Crystal record: EuNi4C (P6/mmm)

The starting structure is that of NdNi4B (P6/mmm), with Nd replaced by Eu, and B replaced by C.

VASP relaxed the atoms and the lattice in PBE+U, with PBE PAW potentials (C, Ni_pv, Eu), a 520 eV cutoff, Gaussian smearing of 0.1 eV, U = 6 eV on Eu f and 6×6×4 k-points along the computed cell's own vectors. The spins are collinear and spin–orbit coupling is left out, so no moment has an orbital part. An atom's moment is the part within a sphere round it, so the atoms' moments needn't add up to the cell's.

Computing times, on virtual CPUs of a shared server
Method | k-points | Work | Runs | Total CPU time
PBE+U (VASP) | 6×6×4 | 1 cell of 12 atoms, relaxed | 8 | 45 h
A total includes any relaxation, mostly from another method's geometry, and further runs for band edges, spin states, other properties or references, whose cells and meshes can differ.

The PBE+U formation energy is against the pure elements, each relaxed by the same method, and has no fitted corrections. In a test on known compounds, such values lay typically 0.05 eV per atom from measured enthalpies, and over 0.18 in one case of ten. It doesn't show whether the crystal is stable against other compounds.

The crystal is hexagonal, P6/mmm (No. 191), with a = 5.139 Å, c = 6.696 Å. These and the sites are of the conventional cell, and the computed one has 12 atoms.

Element | Site | Position | Spin moment in PBE+U (μB)
C | 2d | 1/3, 2/3, 1/2 | −0.02
Ni | 2c | 1/3, 2/3, 0 | −0.15
Ni | 6i | 0, 1/2, 0.3068 | −0.06
Eu | 1b | 0, 0, 1/2 | 6.71
Eu | 1a | 0, 0, 0 | 6.70

Net spin moment of the 12-atom cell: PBE+U gives 13.52 μB
Formation energy: PBE+U gives −0.064 eV/atom
Volume: PBE+U gives 12.76 Å³ per atom

In PBE+U the state given has antiparallel spins that don't cancel, and no gap or one of under 0.1 eV. Its spins started with sizes of 1.5 μB on Ni and 7 μB on Eu. The crystal was first relaxed from a start with the spin of Eu opposed to those of the 3d metals, and one other pattern of signs was then tried at that geometry. That ended with much the same moments as the first. An order that wasn't tried may lie lower. The relaxation kept the symmetry of the atoms and their starting spins. Any distortions of under 0.02 Å were then averaged out.